Relaxed structures: ZrTl2Ga

In ZrTl2Ga, a fraction x of the Zr atoms was replaced by Hf. Every composition used one cell of 12 atoms with 3 of these sites, and the atoms and the lattice relaxed.

ZrTl2Ga (Fmmm), relaxed in PBEsol:
{"group": "Fmmm", "cell": {"a": 5.868, "b": 5.883, "c": 9.862}, "sites": [["Ga", "4b", 0, 0, 0.5], ["Tl", "8f", 0.25, 0.25, 0.25], ["Zr", "4a", 0, 0, 0]]}

ZrTl2Ga (Fmmm), relaxed in r2SCAN:
{"group": "Fmmm", "cell": {"a": 5.899, "b": 5.916, "c": 10.041}, "sites": [["Ga", "4b", 0, 0, 0.5], ["Tl", "8f", 0.25, 0.25, 0.25], ["Zr", "4a", 0, 0, 0]]}

ZrTl2Ga (Fmmm), relaxed in HSE12s:
{"group": "Fmmm", "cell": {"a": 5.897, "b": 5.913, "c": 9.979}, "sites": [["Ga", "4b", 0, 0, 0.5], ["Tl", "8f", 0.25, 0.25, 0.25], ["Zr", "4a", 0, 0, 0]]}

ZrTl2Ga (Fmmm), relaxed in HSE06:
{"group": "Fmmm", "cell": {"a": 5.895, "b": 5.911, "c": 9.98}, "sites": [["Ga", "4b", 0, 0, 0.5], ["Tl", "8f", 0.25, 0.25, 0.25], ["Zr", "4a", 0, 0, 0]]}

HfZr2Tl6Ga3 (Fmmm), relaxed in r2SCAN:
{"group": "Fmmm", "cell": {"a": 5.911, "b": 10.021, "c": 17.678}, "sites": [["Ga", "4b", 0, 0, 0.5], ["Ga", "8i", 0, 0, 0.1659], ["Hf", "4a", 0, 0, 0], ["Tl", "8f", 0.25, 0.25, 0.25], ["Tl", "16j", 0.25, 0.25, 0.0832], ["Zr", "8i", 0, 0, 0.3331]]}

HfZr2Tl6Ga3 (Fmmm), relaxed in HSE12s:
{"group": "Fmmm", "cell": {"a": 5.913, "b": 9.966, "c": 17.689}, "sites": [["Ga", "4b", 0, 0, 0.5], ["Ga", "8i", 0, 0, 0.1665], ["Hf", "4a", 0, 0, 0], ["Tl", "8f", 0.25, 0.25, 0.25], ["Tl", "16j", 0.25, 0.25, 0.0833], ["Zr", "8i", 0, 0, 0.3334]]}

HfZr2Tl6Ga3 (Fmmm), relaxed in HSE06:
{"group": "Fmmm", "cell": {"a": 5.911, "b": 9.966, "c": 17.681}, "sites": [["Ga", "4b", 0, 0, 0.5], ["Ga", "8i", 0, 0, 0.1664], ["Hf", "4a", 0, 0, 0], ["Tl", "8f", 0.25, 0.25, 0.25], ["Tl", "16j", 0.25, 0.25, 0.0833], ["Zr", "8i", 0, 0, 0.3334]]}

Hf2ZrTl6Ga3 (Fmmm), relaxed in r2SCAN:
{"group": "Fmmm", "cell": {"a": 5.905, "b": 9.999, "c": 17.658}, "sites": [["Ga", "4a", 0, 0, 0], ["Ga", "8i", 0, 0, 0.3325], ["Hf", "8i", 0, 0, 0.1663], ["Tl", "8f", 0.25, 0.25, 0.25], ["Tl", "16j", 0.25, 0.25, 0.0835], ["Zr", "4b", 0, 0, 0.5]]}

HfTl2Ga (Fmmm), relaxed in PBEsol:
{"group": "Fmmm", "cell": {"a": 5.862, "b": 5.878, "c": 9.804}, "sites": [["Ga", "4b", 0, 0, 0.5], ["Hf", "4a", 0, 0, 0], ["Tl", "8f", 0.25, 0.25, 0.25]]}

HfTl2Ga (Fmmm), relaxed in HSE12s:
{"group": "Fmmm", "cell": {"a": 5.894, "b": 5.913, "c": 9.939}, "sites": [["Ga", "4b", 0, 0, 0.5], ["Hf", "4a", 0, 0, 0], ["Tl", "8f", 0.25, 0.25, 0.25]]}

HfTl2Ga (Fmmm), relaxed in HSE06:
{"group": "Fmmm", "cell": {"a": 5.891, "b": 5.909, "c": 9.937}, "sites": [["Ga", "4b", 0, 0, 0.5], ["Hf", "4a", 0, 0, 0], ["Tl", "8f", 0.25, 0.25, 0.25]]}
